Hexagonal La2GaAl2Ge from first principles

The starting structure is a calculated one, made by putting other elements into a structure from the Materials Project or the Crystallography Open Database and relaxing it with the learned potential PET-OMat.

r2SCAN: meta-GGA DFT (our DFT code), gave the structure
HSE06: hybrid DFT (our DFT code), at the r2SCAN geometry
PBEsol: plane-wave DFT (our DFT code), relaxed for itself

Computing times, on virtual CPUs of a shared AMD EPYC server
Method | k-points | One run
r2SCAN (our DFT code) | 10×10×5 | 36 s on 1 CPU
r2SCAN (VASP) | 10×10×5 | not given
PBEsol (our DFT code) | 10×10×5 | 29 s on 1 CPU
r2SCAN+SOC (our DFT code) | 10×10×5 | 1.9 min on 1 CPU
TM (VASP) | 10×10×5 | not given
HSE06 (our DFT code) | 10×10×5 | 43 s on 8 CPUs
One run is the wall time to compute the 6-atom cell from scratch, at fixed geometry with those k-points, plus any analysis of its bands, orbitals and charges, which differs between methods.

HSE06 tends to make a metal's bands too wide and its moments too large, so a GGA is often nearer to measurement. The density of states is a broadened average over interpolated bands, and can be 20% or more from the value at the Fermi level itself.

data_La2GaAl2Ge
_symmetry_space_group_name_H-M 'P-6m2'
_symmetry_Int_Tables_number 187
_cell_length_a 4.319
_cell_length_b 4.319
_cell_length_c 8.959
_cell_angle_alpha 90
_cell_angle_beta 90
_cell_angle_gamma 120
loop_
_atom_site_label
_atom_site_fract_x
_atom_site_fract_y
_atom_site_fract_z
Al1 0.6667 0.3333 0
Al2 0.6667 0.3333 0.5
Ga1 0.3333 0.6667 0
Ge1 0.3333 0.6667 0.5
La1 0 0 0.2496

Property | Method and value
Formation energy (eV/atom) | r2SCAN gives −0.754, PBEsol gives −0.672
Volume per atom (Å³) | r2SCAN gives 24.13, PBEsol gives 23.27
Bulk modulus (GPa) | PBEsol gives 74
Density of states at E_F (states/eV per atom) | r2SCAN gives 0.41, HSE06 gives 0.34, PBEsol gives 0.45
Shear modulus (GPa) | PBEsol gives 56
Debye temperature from elasticity (K) | PBEsol gives 362

It has no band gap in r2SCAN. It has none in HSE06 either.

At 0 K, PBEsol finds no imaginary vibration at the zone centre, though the machine-learned potential PET-OMAD-S finds it unstable, with imaginary vibration at the zone centre (down to 31i cm⁻¹).